Sb2GaP2As (P3m1)

Sb2GaP2As was modelled from In2GaP2As (P3m1; itself made from InP by substitution) by replacing In by Sb.

How was it computed?
Structure relaxed by PBE in the program Quantum ESPRESSO. Relaxed separately: the machine-learned potential PET-MAD-S 1.6 and r2SCAN+D3(BJ) (VASP).

Computing times, on virtual CPUs of a shared server
Method | k-points | One run
PBE (Quantum ESPRESSO) | 10×10×4 | 4.2 min on 8 CPUs
r2SCAN+D3(BJ) (VASP) | 10×10×4 | not given
PET-MAD-S 1.6 | n/a | under 1 s on 1 CPU
One run is the wall time to compute the 6-atom cell from scratch, at fixed geometry with those k-points, plus any analysis of its bands, orbitals and charges, which differs between methods.

The cell's proportions changed by 50% as it relaxed. A machine-learned potential finds that this structure, once disturbed, distorts and gains at least 97 meV per atom. The density of states is a broadened average over interpolated bands, and can be 20% or more from the value at the Fermi level itself. The formation energy's elemental references include orthorhombic P.

Where are the atoms?
data_Sb2GaP2As
_symmetry_space_group_name_H-M 'P3m1'
_symmetry_Int_Tables_number 156
_cell_length_a 3.863
_cell_length_b 3.863
_cell_length_c 14.198
_cell_angle_alpha 90
_cell_angle_beta 90
_cell_angle_gamma 120
loop_
_atom_site_label
_atom_site_fract_x
_atom_site_fract_y
_atom_site_fract_z
P1 0.6667 0.3333 0.4645
P2 0.3333 0.6667 0.0853
Ga1 0.6667 0.3333 0.6411
As1 0 0 0.7053
Sb1 0 0 0.9867
Sb2 0.3333 0.6667 0.3672

What does the calculation predict?
Property | Method and value
Formation energy (eV/atom) | PBE gives 0.085, PET-MAD-S 1.6 gives 0.062
Volume per atom (Å³) | PBE gives 30.59, PET-MAD-S 1.6 gives 30.27, r2SCAN+D3(BJ) gives 28.67
Density of states at E_F (states/eV per atom) | PBE gives 0.20, r2SCAN+D3(BJ) gives 0.19

It has no band gap in PBE. PBEsol+D3(BJ) in the program VASP has no result, as it relaxes the crystal to another structure.

What is known of its stability?
At 0 K, PET-MAD-S 1.6 finds a vibration that is very soft or unstable. In PBE it is unstable against its elements.